Relaxed structures: AgAlSe2

A uniaxial stress strained AgAlSe2 along [1-100]. Positive strain is tensile. Indices refer to the conventional cell of the ordered crystal (P3m1). The atoms and the rest of the lattice relaxed, so that the only stress is the imposed one.

AgAlSe2 (P3m1), relaxed in PBEsol+D3(BJ) (GPAW):
{"group": "P3m1", "cell": {"a": 3.648, "c": 6.995}, "sites": [["Ag", "1a", 0, 0, 0.0015], ["Al", "1b", "1/3", "2/3", 0.4588], ["Se", "1a", 0, 0, 0.6473], ["Se", "1c", "2/3", "1/3", 0.244]]}

AgAlSe2 (P3m1), relaxed in revTPSS (VASP):
{"group": "P3m1", "cell": {"a": 3.701, "c": 7.144}, "sites": [["Ag", "1a", 0, 0, 0.9998], ["Al", "1b", "1/3", "2/3", 0.4588], ["Se", "1a", 0, 0, 0.6446], ["Se", "1c", "2/3", "1/3", 0.2483]]}

AgAlSe2 (P3m1), relaxed in PBE0 (our DFT code):
{"group": "P3m1", "cell": {"a": 3.721, "c": 7.146}, "sites": [["Ag", "1a", 0, 0, 0.9993], ["Al", "1b", "1/3", "2/3", 0.4589], ["Se", "1a", 0, 0, 0.6422], ["Se", "1c", "2/3", "1/3", 0.2511]]}

AgAlSe2 (P3m1), -1.5% uniaxial strain along [1-100], relaxed in HSE06 (our DFT code):
{"group": "Cm", "cell": {"a": 6.35, "b": 3.743, "c": 7.163, "beta": 90.15}, "sites": [["Ag", "2a", 0.0083, 0, 0.0014], ["Al", "2a", 0.3318, 0, 0.5411], ["Se", "2a", 0.1629, 0.5, 0.7487], ["Se", "2a", 0.497, 0.5, 0.3573]]}

AgAlSe2 (P3m1), -1.5% uniaxial strain along [1-100], relaxed in r2SCAN (our DFT code):
{"group": "Cm", "cell": {"a": 6.351, "b": 3.743, "c": 7.153, "beta": 90.24}, "sites": [["Ag", "2a", 0.008, 0, 0.0012], ["Al", "2a", 0.3319, 0, 0.5408], ["Se", "2a", 0.1634, 0.5, 0.7504], ["Se", "2a", 0.4967, 0.5, 0.3561]]}

AgAlSe2 (P3m1), -1.5% uniaxial strain along [1-100], relaxed in PBEsol+D3(BJ) (GPAW):
{"group": "Cm", "cell": {"a": 6.223, "b": 3.667, "c": 7.014, "beta": 90.33}, "sites": [["Ag", "2a", 0.0081, 0, 0.9993], ["Al", "2a", 0.3313, 0, 0.5412], ["Se", "2a", 0.1654, 0.5, 0.7557], ["Se", "2a", 0.4952, 0.5, 0.3522]]}

AgAlSe2 (P3m1), -1.5% uniaxial strain along [1-100], relaxed in revTPSS (VASP):
{"group": "Cm", "cell": {"a": 6.314, "b": 3.722, "c": 7.162, "beta": 90.32}, "sites": [["Ag", "2a", 0.0094, 0, 0.001], ["Al", "2a", 0.3311, 0, 0.5412], ["Se", "2a", 0.164, 0.5, 0.7514], ["Se", "2a", 0.4954, 0.5, 0.3549]]}

AgAlSe2 (P3m1), -1.5% uniaxial strain along [1-100], relaxed in PBE0 (our DFT code):
{"group": "Cm", "cell": {"a": 6.348, "b": 3.742, "c": 7.164, "beta": 90.14}, "sites": [["Ag", "2a", 0.0085, 0, 0.0014], ["Al", "2a", 0.3318, 0, 0.541], ["Se", "2a", 0.1627, 0.5, 0.7487], ["Se", "2a", 0.497, 0.5, 0.3573]]}

AgAlSe2 (P3m1), -0.75% uniaxial strain along [1-100], relaxed in HSE06 (our DFT code):
{"group": "Cm", "cell": {"a": 6.399, "b": 3.733, "c": 7.155, "beta": 90.08}, "sites": [["Ag", "2a", 0.0044, 0, 0.001], ["Al", "2a", 0.3326, 0, 0.5411], ["Se", "2a", 0.1646, 0.5, 0.7488], ["Se", "2a", 0.4985, 0.5, 0.3575]]}

AgAlSe2 (P3m1), -0.75% uniaxial strain along [1-100], relaxed in PBEsol (VASP):
{"group": "Cm", "cell": {"a": 6.365, "b": 3.712, "c": 7.05, "beta": 90.08}, "sites": [["Ag", "2a", 0.0031, 0, 0.9981], ["Al", "2a", 0.3328, 0, 0.5411], ["Se", "2a", 0.1655, 0.5, 0.7555], ["Se", "2a", 0.4986, 0.5, 0.3538]]}

AgAlSe2 (P3m1), -0.75% uniaxial strain along [1-100], relaxed in r2SCAN (our DFT code):
{"group": "Cm", "cell": {"a": 6.399, "b": 3.733, "c": 7.144, "beta": 90.13}, "sites": [["Ag", "2a", 0.0041, 0, 0.0008], ["Al", "2a", 0.3326, 0, 0.5408], ["Se", "2a", 0.1649, 0.5, 0.7505], ["Se", "2a", 0.4983, 0.5, 0.3563]]}

AgAlSe2 (P3m1), -0.75% uniaxial strain along [1-100], relaxed in PBEsol+D3(BJ) (GPAW):
{"group": "Cm", "cell": {"a": 6.271, "b": 3.657, "c": 7.005, "beta": 90.17}, "sites": [["Ag", "2a", 0.0041, 0, 0.9989], ["Al", "2a", 0.3323, 0, 0.5412], ["Se", "2a", 0.166, 0.5, 0.7559], ["Se", "2a", 0.4976, 0.5, 0.3525]]}

AgAlSe2 (P3m1), -0.75% uniaxial strain along [1-100], relaxed in revTPSS (VASP):
{"group": "Cm", "cell": {"a": 6.362, "b": 3.711, "c": 7.154, "beta": 90.18}, "sites": [["Ag", "2a", 0.0047, 0, 0.0006], ["Al", "2a", 0.3323, 0, 0.5412], ["Se", "2a", 0.1653, 0.5, 0.7515], ["Se", "2a", 0.4977, 0.5, 0.3551]]}

AgAlSe2 (P3m1), -0.75% uniaxial strain along [1-100], relaxed in PBE0 (our DFT code):
{"group": "Cm", "cell": {"a": 6.396, "b": 3.731, "c": 7.155, "beta": 90.08}, "sites": [["Ag", "2a", 0.0044, 0, 0.0011], ["Al", "2a", 0.3326, 0, 0.5411], ["Se", "2a", 0.1645, 0.5, 0.7488], ["Se", "2a", 0.4985, 0.5, 0.3576]]}

AgAlSe2 (P3m1), +0.75% uniaxial strain along [1-100], relaxed in HSE06 (our DFT code):
{"group": "Cm", "cell": {"a": 6.495, "b": 3.712, "c": 7.136, "beta": 90.12}, "sites": [["Ag", "2a", 0.0044, 0, 0.0004], ["Al", "2a", 0.1661, 0.5, 0.5411], ["Se", "2a", 0.331, 0, 0.749], ["Se", "2a", 0.4985, 0.5, 0.358]]}

AgAlSe2 (P3m1), +0.75% uniaxial strain along [1-100], relaxed in PBEsol (VASP):
{"group": "Cm", "cell": {"a": 6.461, "b": 3.693, "c": 7.028, "beta": 90.13}, "sites": [["Ag", "2a", 0.0034, 0, 0.9973], ["Al", "2a", 0.1661, 0.5, 0.5411], ["Se", "2a", 0.332, 0, 0.7558], ["Se", "2a", 0.4984, 0.5, 0.3542]]}

AgAlSe2 (P3m1), +0.75% uniaxial strain along [1-100], relaxed in r2SCAN (our DFT code):
{"group": "Cm", "cell": {"a": 6.496, "b": 3.712, "c": 7.126, "beta": 90.17}, "sites": [["Ag", "2a", 0.004, 0, 0.0001], ["Al", "2a", 0.1661, 0.5, 0.5408], ["Se", "2a", 0.3314, 0, 0.7508], ["Se", "2a", 0.4984, 0.5, 0.3567]]}

AgAlSe2 (P3m1), +0.75% uniaxial strain along [1-100], relaxed in PBEsol+D3(BJ) (GPAW):
{"group": "Cm", "cell": {"a": 6.366, "b": 3.639, "c": 6.984, "beta": 90.18}, "sites": [["Ag", "2a", 0.0038, 0, 0.9981], ["Al", "2a", 0.1658, 0.5, 0.5413], ["Se", "2a", 0.3326, 0, 0.7562], ["Se", "2a", 0.4978, 0.5, 0.3529]]}

AgAlSe2 (P3m1), +0.75% uniaxial strain along [1-100], relaxed in revTPSS (VASP):
{"group": "Cm", "cell": {"a": 6.458, "b": 3.691, "c": 7.133, "beta": 90.21}, "sites": [["Ag", "2a", 0.0048, 0, 0.9999], ["Al", "2a", 0.1657, 0.5, 0.5413], ["Se", "2a", 0.3318, 0, 0.7518], ["Se", "2a", 0.4977, 0.5, 0.3555]]}

AgAlSe2 (P3m1), +0.75% uniaxial strain along [1-100], relaxed in PBE0 (our DFT code):
{"group": "Cm", "cell": {"a": 6.493, "b": 3.711, "c": 7.137, "beta": 90.12}, "sites": [["Ag", "2a", 0.0045, 0, 0.0004], ["Al", "2a", 0.1661, 0.5, 0.5411], ["Se", "2a", 0.331, 0, 0.749], ["Se", "2a", 0.4985, 0.5, 0.358]]}

AgAlSe2 (P3m1), +1.5% uniaxial strain along [1-100], relaxed in PBEsol+D3(BJ) (GPAW):
{"group": "Cm", "cell": {"a": 6.413, "b": 3.631, "c": 6.971, "beta": 90.37}, "sites": [["Ag", "2a", 0.0076, 0, 0.9978], ["Al", "2a", 0.165, 0.5, 0.5412], ["Se", "2a", 0.3317, 0, 0.7564], ["Se", "2a", 0.4957, 0.5, 0.3531]]}

AgAlSe2 (P3m1), +1.5% uniaxial strain along [1-100], relaxed in revTPSS (VASP):
{"group": "Cm", "cell": {"a": 6.507, "b": 3.682, "c": 7.122, "beta": 90.41}, "sites": [["Ag", "2a", 0.009, 0, 0.9996], ["Al", "2a", 0.1649, 0.5, 0.5412], ["Se", "2a", 0.3303, 0, 0.752], ["Se", "2a", 0.4958, 0.5, 0.3557]]}

AgAlSe2 (P3m1), +1.5% uniaxial strain along [1-100], relaxed in PBE0 (our DFT code):
{"group": "Cm", "cell": {"a": 6.541, "b": 3.7, "c": 7.127, "beta": 90.26}, "sites": [["Ag", "2a", 0.0089, 0, 0.0002], ["Al", "2a", 0.1656, 0.5, 0.541], ["Se", "2a", 0.3284, 0, 0.7491], ["Se", "2a", 0.497, 0.5, 0.3581]]}

AgAlSe2 (P3m1), +1.5% uniaxial strain along [1-100], other dimensions held, relaxed in PBEsol+D3(BJ) (GPAW):
{"group": "Cm", "cell": {"a": 6.413, "b": 3.648, "c": 6.994, "beta": 90.0}, "sites": [["Ag", "2a", 0.0038, 0, 0.9978], ["Al", "2a", 0.1661, 0.5, 0.5412], ["Se", "2a", 0.3319, 0, 0.7561], ["Se", "2a", 0.4983, 0.5, 0.3533]]}

AgAlSe2 (P3m1), +1.5% uniaxial strain along [1-100], other dimensions held, relaxed in revTPSS (VASP):
{"group": "Cm", "cell": {"a": 6.506, "b": 3.701, "c": 7.144, "beta": 90.0}, "sites": [["Ag", "2a", 0.0049, 0, 0.9996], ["Al", "2a", 0.166, 0.5, 0.5412], ["Se", "2a", 0.3307, 0, 0.7516], ["Se", "2a", 0.4984, 0.5, 0.356]]}

AgAlSe2 (P3m1), +1.5% uniaxial strain along [1-100], other dimensions held, relaxed in PBE0 (our DFT code):
{"group": "Cm", "cell": {"a": 6.541, "b": 3.721, "c": 7.147, "beta": 90.0}, "sites": [["Ag", "2a", 0.0059, 0, 0.0002], ["Al", "2a", 0.1662, 0.5, 0.5411], ["Se", "2a", 0.3292, 0, 0.7488], ["Se", "2a", 0.4987, 0.5, 0.3585]]}
